Relaxed structures: Al2Ti2O7

A uniaxial stress strained Al2Ti2O7 along [001]. Positive strain is tensile. The atoms and the rest of the lattice relaxed, so that the only stress is the imposed one.

Al2Ti2O7 (C2/c), +0.75% uniaxial strain along [001], relaxed in r2SCAN (VASP):
{"group": "C2/c", "cell": {"a": 6.751, "b": 7.926, "c": 10.31, "beta": 108.86}, "sites": [["Al", "8f", 0.1765, 0.0806, 0.9825], ["O", "4e", 0, 0.2715, 0.25], ["O", "8f", 0.1102, 0.0911, 0.5851], ["O", "8f", 0.1723, 0.2864, 0.8758], ["O", "8f", 0.203, 0.4633, 0.6158], ["Ti", "8f", 0.2231, 0.2704, 0.7034]]}

Al2Ti2O7 (C2/c), +0.75% uniaxial strain along [001], relaxed in PBEsol (Quantum ESPRESSO):
{"group": "C2/c", "cell": {"a": 6.728, "b": 7.953, "c": 10.323, "beta": 108.95}, "sites": [["Al", "8f", 0.1776, 0.0802, 0.9825], ["O", "4e", 0, 0.2695, 0.25], ["O", "8f", 0.1116, 0.0911, 0.5857], ["O", "8f", 0.1718, 0.2855, 0.875], ["O", "8f", 0.2002, 0.462, 0.6155], ["Ti", "8f", 0.2224, 0.2705, 0.7032]]}

Al2Ti2O7 (C2/c), +1.5% uniaxial strain along [001], relaxed in r2SCAN (VASP):
{"group": "C2/c", "cell": {"a": 6.847, "b": 7.876, "c": 10.293, "beta": 108.32}, "sites": [["Al", "8f", 0.174, 0.0812, 0.9817], ["O", "4e", 0, 0.2776, 0.25], ["O", "8f", 0.1079, 0.0901, 0.5864], ["O", "8f", 0.1766, 0.2865, 0.8764], ["O", "8f", 0.2074, 0.4603, 0.6163], ["Ti", "8f", 0.2285, 0.2671, 0.7052]]}

Al2Ti2O7 (C2/c), +1.5% uniaxial strain along [001], relaxed in PBEsol (Quantum ESPRESSO):
{"group": "C2/c", "cell": {"a": 6.825, "b": 7.904, "c": 10.302, "beta": 108.4}, "sites": [["Al", "8f", 0.1749, 0.0809, 0.9816], ["O", "4e", 0, 0.2752, 0.25], ["O", "8f", 0.1093, 0.0904, 0.5868], ["O", "8f", 0.176, 0.2858, 0.8757], ["O", "8f", 0.2049, 0.4595, 0.6162], ["Ti", "8f", 0.2278, 0.2674, 0.7049]]}

Al2Ti2O7 (C2/c), +2.25% uniaxial strain along [001], relaxed in r2SCAN (VASP):
{"group": "C2/c", "cell": {"a": 7.049, "b": 7.791, "c": 10.229, "beta": 107.82}, "sites": [["Al", "8f", 0.1689, 0.082, 0.98], ["O", "4e", 0, 0.2906, 0.25], ["O", "8f", 0.1037, 0.0904, 0.5875], ["O", "8f", 0.1848, 0.2872, 0.8772], ["O", "8f", 0.2177, 0.4562, 0.6184], ["Ti", "8f", 0.2388, 0.2609, 0.7082]]}

Al2Ti2O7 (C2/c), +2.25% uniaxial strain along [001], relaxed in PBEsol (Quantum ESPRESSO):
{"group": "C2/c", "cell": {"a": 7.099, "b": 7.797, "c": 10.207, "beta": 107.87}, "sites": [["Al", "8f", 0.1679, 0.082, 0.9793], ["O", "4e", 0, 0.2922, 0.25], ["O", "8f", 0.1039, 0.091, 0.588], ["O", "8f", 0.1864, 0.2868, 0.8765], ["O", "8f", 0.219, 0.4544, 0.6192], ["Ti", "8f", 0.2414, 0.2595, 0.7087]]}

Al2Ti2O7 (C2/c), +2.25% uniaxial strain along [001], other dimensions held, relaxed in r2SCAN (VASP):
{"group": "C2/c", "cell": {"a": 6.732, "b": 7.956, "c": 10.442, "beta": 108.36}, "sites": [["Al", "8f", 0.177, 0.0806, 0.983], ["O", "4e", 0, 0.275, 0.25], ["O", "8f", 0.1099, 0.0904, 0.5855], ["O", "8f", 0.1755, 0.2853, 0.8763], ["O", "8f", 0.2056, 0.4599, 0.6156], ["Ti", "8f", 0.2232, 0.2688, 0.7034]]}

Al2Ti2O7 (C2/c), +2.25% uniaxial strain along [001], other dimensions held, relaxed in PBEsol (Quantum ESPRESSO):
{"group": "C2/c", "cell": {"a": 6.713, "b": 7.983, "c": 10.453, "beta": 108.45}, "sites": [["Al", "8f", 0.1781, 0.0803, 0.9829], ["O", "4e", 0, 0.273, 0.25], ["O", "8f", 0.1112, 0.0903, 0.5863], ["O", "8f", 0.1753, 0.2843, 0.8756], ["O", "8f", 0.2029, 0.4583, 0.6151], ["Ti", "8f", 0.2226, 0.2687, 0.7031]]}
